Relaxed structures: Ta2Se

In Ta2Se, one Ta atom in 16 (14-fold site) was replaced by Zn, Ga or As. All runs used one cell of 24 atoms, in which the atoms and the lattice relaxed.

Ta2Se (P4/nmm), relaxed in HSE06+D3(BJ):
{"group": "P4/nmm", "origin": 2, "cell": {"a": 3.326, "c": 9.336}, "sites": [["Se", "2c", 0.25, 0.25, 0.3821], ["Ta", "2c", 0.25, 0.25, 0.0821], ["Ta", "2c", 0.25, 0.25, 0.7406]]}

Zn substituting for Ta (14-fold site) in Ta2Se (P4/nmm), 1 in 16, relaxed in r2SCAN+D3(BJ):
{"group": "I4mm", "cell": {"a": 6.695, "c": 19.937}, "sites": [["Se", "2a", 0, 0, 0.1832], ["Se", "2a", 0, 0, 0.6812], ["Se", "4b", 0, 0.5, 0.1801], ["Se", "8c", 0.2486, 0.2486, 0.8197], ["Ta", "2a", 0, 0, 0.3752], ["Ta", "2a", 0, 0, 0.5381], ["Ta", "2a", 0, 0, 0.8857], ["Ta", "4b", 0, 0.5, 0.0391], ["Ta", "4b", 0, 0.5, 0.3809], ["Ta", "8c", 0.2456, 0.2456, 0.4622], ["Ta", "8c", 0.2479, 0.2479, 0.1199], ["Zn", "2a", 0, 0, 0.0292]]}

Zn substituting for Ta (14-fold site) in Ta2Se (P4/nmm), 1 in 16, relaxed in rVV10:
{"group": "I4mm", "cell": {"a": 6.791, "c": 20.454}, "sites": [["Se", "2a", 0, 0, 0.1825], ["Se", "2a", 0, 0, 0.6802], ["Se", "4b", 0, 0.5, 0.1793], ["Se", "8c", 0.2488, 0.2488, 0.8204], ["Ta", "2a", 0, 0, 0.3777], ["Ta", "2a", 0, 0, 0.5378], ["Ta", "2a", 0, 0, 0.8874], ["Ta", "4b", 0, 0.5, 0.0385], ["Ta", "4b", 0, 0.5, 0.3829], ["Ta", "8c", 0.2456, 0.2456, 0.4628], ["Ta", "8c", 0.2473, 0.2473, 0.1179], ["Zn", "2a", 0, 0, 0.0289]]}

Zn substituting for Ta (14-fold site) in Ta2Se (P4/nmm), 1 in 16, relaxed in HSE06+D3(BJ):
{"group": "I4mm", "cell": {"a": 6.635, "c": 18.747}, "sites": [["Se", "2a", 0, 0, 0.1938], ["Se", "2a", 0, 0, 0.6901], ["Se", "4b", 0, 0.5, 0.1892], ["Se", "8c", 0.2472, 0.2472, 0.8108], ["Ta", "2a", 0, 0, 0.3653], ["Ta", "2a", 0, 0, 0.5401], ["Ta", "2a", 0, 0, 0.8777], ["Ta", "4b", 0, 0.5, 0.0412], ["Ta", "4b", 0, 0.5, 0.3725], ["Ta", "8c", 0.2457, 0.2457, 0.4599], ["Ta", "8c", 0.2483, 0.2483, 0.1281], ["Zn", "2a", 0, 0, 0.0325]]}

Ga substituting for Ta (14-fold site) in Ta2Se (P4/nmm), 1 in 16, relaxed in r2SCAN+D3(BJ):
{"group": "I4mm", "cell": {"a": 6.685, "c": 20.012}, "sites": [["Ga", "2a", 0, 0, 0.0288], ["Se", "2a", 0, 0, 0.1866], ["Se", "2a", 0, 0, 0.6804], ["Se", "4b", 0, 0.5, 0.18], ["Se", "8c", 0.2477, 0.2477, 0.8196], ["Ta", "2a", 0, 0, 0.3742], ["Ta", "2a", 0, 0, 0.5381], ["Ta", "2a", 0, 0, 0.8877], ["Ta", "4b", 0, 0.5, 0.039], ["Ta", "4b", 0, 0.5, 0.3804], ["Ta", "8c", 0.2447, 0.2447, 0.4618], ["Ta", "8c", 0.2462, 0.2462, 0.1199]]}

Ga substituting for Ta (14-fold site) in Ta2Se (P4/nmm), 1 in 16, relaxed in rVV10:
{"group": "I4mm", "cell": {"a": 6.778, "c": 20.566}, "sites": [["Ga", "2a", 0, 0, 0.0289], ["Se", "2a", 0, 0, 0.1859], ["Se", "2a", 0, 0, 0.6793], ["Se", "4b", 0, 0.5, 0.1789], ["Se", "8c", 0.2479, 0.2479, 0.8205], ["Ta", "2a", 0, 0, 0.3768], ["Ta", "2a", 0, 0, 0.5378], ["Ta", "2a", 0, 0, 0.8896], ["Ta", "4b", 0, 0.5, 0.0383], ["Ta", "4b", 0, 0.5, 0.3826], ["Ta", "8c", 0.2445, 0.2445, 0.4624], ["Ta", "8c", 0.2455, 0.2455, 0.1176]]}

Ga substituting for Ta (14-fold site) in Ta2Se (P4/nmm), 1 in 16, relaxed in HSE06+D3(BJ):
{"group": "I4mm", "cell": {"a": 6.63, "c": 18.614}, "sites": [["Ga", "2a", 0, 0, 0.0323], ["Se", "2a", 0, 0, 0.1985], ["Se", "2a", 0, 0, 0.6919], ["Se", "4b", 0, 0.5, 0.191], ["Se", "8c", 0.2466, 0.2466, 0.8092], ["Ta", "2a", 0, 0, 0.3626], ["Ta", "2a", 0, 0, 0.5403], ["Ta", "2a", 0, 0, 0.8773], ["Ta", "4b", 0, 0.5, 0.0415], ["Ta", "4b", 0, 0.5, 0.37], ["Ta", "8c", 0.2454, 0.2454, 0.4591], ["Ta", "8c", 0.2478, 0.2478, 0.1297]]}

As substituting for Ta (14-fold site) in Ta2Se (P4/nmm), 1 in 16, relaxed in r2SCAN+D3(BJ):
{"group": "I4mm", "cell": {"a": 6.69, "c": 20.087}, "sites": [["As", "2a", 0, 0, 0.0266], ["Se", "2a", 0, 0, 0.1889], ["Se", "2a", 0, 0, 0.6799], ["Se", "4b", 0, 0.5, 0.1786], ["Se", "8c", 0.2475, 0.2475, 0.8203], ["Ta", "2a", 0, 0, 0.3752], ["Ta", "2a", 0, 0, 0.5383], ["Ta", "2a", 0, 0, 0.8899], ["Ta", "4b", 0, 0.5, 0.0388], ["Ta", "4b", 0, 0.5, 0.3813], ["Ta", "8c", 0.245, 0.245, 0.4622], ["Ta", "8c", 0.2451, 0.2451, 0.1185]]}

As substituting for Ta (14-fold site) in Ta2Se (P4/nmm), 1 in 16, relaxed in rVV10:
{"group": "I4mm", "cell": {"a": 6.79, "c": 20.598}, "sites": [["As", "2a", 0, 0, 0.0262], ["Se", "2a", 0, 0, 0.1863], ["Se", "2a", 0, 0, 0.6798], ["Se", "4b", 0, 0.5, 0.1783], ["Se", "8c", 0.2479, 0.2479, 0.8207], ["Ta", "2a", 0, 0, 0.3783], ["Ta", "2a", 0, 0, 0.5382], ["Ta", "2a", 0, 0, 0.8905], ["Ta", "4b", 0, 0.5, 0.0384], ["Ta", "4b", 0, 0.5, 0.3832], ["Ta", "8c", 0.2447, 0.2447, 0.4626], ["Ta", "8c", 0.2465, 0.2465, 0.1169]]}

As substituting for Ta (14-fold site) in Ta2Se (P4/nmm), 1 in 16, relaxed in HSE06+D3(BJ):
{"group": "I4mm", "cell": {"a": 6.634, "c": 18.744}, "sites": [["As", "2a", 0, 0, 0.0297], ["Se", "2a", 0, 0, 0.2003], ["Se", "2a", 0, 0, 0.69], ["Se", "4b", 0, 0.5, 0.1883], ["Se", "8c", 0.2457, 0.2457, 0.8109], ["Ta", "2a", 0, 0, 0.3633], ["Ta", "2a", 0, 0, 0.54], ["Ta", "2a", 0, 0, 0.8803], ["Ta", "4b", 0, 0.5, 0.041], ["Ta", "4b", 0, 0.5, 0.3725], ["Ta", "8c", 0.2458, 0.2458, 0.46], ["Ta", "8c", 0.2465, 0.2465, 0.1273]]}
